Relaxed structures: RhO2

A uniaxial stress strained RhO2 along [110]. Positive strain is tensile. The atoms and the rest of the lattice relaxed, so that the only stress is the imposed one.

RhO2 (P42/mnm), +0.75% uniaxial strain along [110], relaxed in PBEsol (VASP):
{"group": "Cmmm", "cell": {"a": 6.314, "b": 6.361, "c": 3.072}, "sites": [["O", "4h", 0.1933, 0, 0.5], ["O", "4i", 0, 0.3066, 0], ["Rh", "2a", 0, 0, 0], ["Rh", "2c", 0, 0.5, 0.5]]}

RhO2 (P42/mnm), +1.5% uniaxial strain along [110], relaxed in PBEsol (VASP):
{"group": "Cmmm", "cell": {"a": 6.313, "b": 6.409, "c": 3.064}, "sites": [["O", "4h", 0.1935, 0, 0.5], ["O", "4i", 0, 0.3062, 0], ["Rh", "2a", 0, 0, 0], ["Rh", "2c", 0, 0.5, 0.5]]}

RhO2 (P42/mnm), +2.25% uniaxial strain along [110], relaxed in PBEsol (VASP):
{"group": "Cmmm", "cell": {"a": 6.312, "b": 6.456, "c": 3.057}, "sites": [["O", "4h", 0.1938, 0, 0.5], ["O", "4i", 0, 0.3059, 0], ["Rh", "2a", 0, 0, 0], ["Rh", "2c", 0, 0.5, 0.5]]}

RhO2 (P42/mnm), +2.25% uniaxial strain along [110], other dimensions held, relaxed in PBEsol (VASP):
{"group": "Cmmm", "cell": {"a": 6.314, "b": 6.456, "c": 3.079}, "sites": [["O", "4h", 0.1932, 0, 0.5], ["O", "4i", 0, 0.3065, 0], ["Rh", "2a", 0, 0, 0], ["Rh", "2c", 0, 0.5, 0.5]]}
